Monoclinic IrCuAl4 from first principles

IrCuAl4 was modelled from IrRhAl4 (C2/m) by replacing Rh by Cu.

Method
Our DFT code relaxed the cell in r2SCAN, with our DFT code's soft PAW datasets, plane waves to 500 eV, Gaussian smearing of 0.1 eV. A copy was also relaxed with the hybrid HSE06 (our DFT code).

Computing times, on virtual CPUs of a shared AMD EPYC server
Method | k-points | One run
r2SCAN (our DFT code) | 11×11×7 | 68 s on 1 CPU
MS0 (VASP) | 11×11×7 | not given
r2SCAN+SOC (our DFT code) | 11×11×7 | 94 s on 6 CPUs
HISS (our DFT code) | 9×9×6 | 41 s on 4 CPUs
HSE06 (our DFT code) | 9×9×6 | 47 s on 4 CPUs
One run is the wall time to compute the 6-atom cell from scratch, at fixed geometry with those k-points, plus any analysis of its bands, orbitals and charges, which differs between methods.

The plasma energy is the unscreened one, from the bands' slopes on the Fermi surface, which was sampled on a fine grid of its own, and not on the k-mesh. It is not the plasmon's energy, which is shifted by transitions between bands. Among metals that have been measured, Drude fits to optical data mostly come within 10% of such values for simple and noble metals. They are up to about 40% lower for transition metals and their compounds, and lower still for strongly correlated ones. The mean over directions is a root mean square. Spin-orbit coupling can matter with Ir: in tests on metals with 5d elements, it lowered the plasma energy by 5% typically and 17% at most. The resistivity is only the part that phonons cause in a perfect, ordered crystal, by the Boltzmann equation with harmonic phonons and no thermal expansion. In tests, half of 74 compounds measured 1.1 to 2 times r2SCAN's value, or 1.2 to 2.1 times PBEsol's, in part from their defects. A quarter measured more, carbides often several times as much, and a few about a third less than was computed. Spin-orbit coupling is left out, and can matter with Ir: in tests with Ta, W, Re, Ir and Pt, leaving it out put the resistivity 4 to 36% low. The mean over directions is the inverse of the mean conductivity, and is near a polycrystal's value. HSE06 tends to make a metal's bands too wide and its moments too large, so a GGA is often nearer to measurement.

Structure
data_IrCuAl4
_symmetry_space_group_name_H-M 'C2/m'
_symmetry_Int_Tables_number 12
_cell_length_a 8.514
_cell_length_b 3.644
_cell_length_c 5.771
_cell_angle_alpha 90
_cell_angle_beta 109.65
_cell_angle_gamma 90
loop_
_atom_site_label
_atom_site_fract_x
_atom_site_fract_y
_atom_site_fract_z
Al1 0.6648 0 0.331
Al2 0.3419 0 0.1691
Cu1 0 0 0
Ir1 0 0 0.5

Properties
Method | Formation energy (eV/atom) | Volume per atom (Å³) | Resistivity from phonons at 300 K (mean over directions), in μΩ cm | Drude plasma energy (mean over directions), in eV
r2SCAN | −0.429 | 14.05 | 17.1 | 5.00
HSE06 | −0.463 | 14.22 | n/a | n/a

It has no band gap in r2SCAN. It has none in HISS or HSE06 either.

Stability
At 0 K, r2SCAN finds no imaginary vibration in a supercell of 192 atoms.